Crystal record: Y2Rh2Zn (C2/c)

The starting structure is a calculated one from the Alexandria database (agm003400518).

Structure relaxed by r2SCAN in our DFT code. Also run on that structure: the hybrid HSE06 (our DFT code). Relaxed separately: PBEsol (our DFT code) and the machine-learned potential PET-OMat-S.

Computing times, on virtual CPUs of a shared AMD EPYC server
Method | k-points | One run
r2SCAN (our DFT code) | 7×7×5 | 2.1 min on 1 CPU
r2SCAN (GPAW) | 7×7×5 | not given
PBEsol (our DFT code) | 7×7×5 | 77 s on 1 CPU
HSE06 (our DFT code) | 7×7×5 | 1.9 min on 8 CPUs
HSE12s (our DFT code) | 7×7×5 | 94 s on 8 CPUs
PET-OMat-S | n/a | under 1 s on 1 CPU
One run is the wall time to compute the 10-atom cell from scratch, at fixed geometry with those k-points, plus any analysis of its bands, orbitals and charges, which differs between methods.

HSE06 tends to make a metal's bands too wide and its moments too large, so a GGA is often nearer to measurement. The density of states is a broadened average over interpolated bands, and can be 20% or more from the value at the Fermi level itself.

The crystal is monoclinic, C2/c (No. 15), with a = 10.117 Å, b = 5.353 Å, c = 7.655 Å, β = 106.5°. Its sites are Zn 4e (0, 0.645, 1/4); Y 8f (0.1457, 0.149, 0.149); Rh 8f (0.1331, 0.645, 0.011).

Property | r2SCAN | HSE06 | PBEsol | PET-OMat-S
Formation energy (eV/atom) | −0.799 | n/a | −0.723 | −0.751
Volume per atom (Å³) | 19.88 | n/a | 19.34 | 20.26
Bulk modulus (GPa) | n/a | n/a | 106 | 94
Density of states at E_F (states/eV per atom) | 0.49 | 0.41 | 0.53 | n/a
Shear modulus (GPa) | n/a | n/a | 34 | 32
Debye temperature from elasticity (K) | n/a | n/a | 263 | 256
Highest phonon at Γ (cm⁻¹) | n/a | n/a | 237 | 221

It has no band gap in r2SCAN, and the states at the Fermi level are mainly Y d and Rh d. It has none in HSE06 or HSE12s either.

At 0 K, PBEsol finds no imaginary vibration at the zone centre.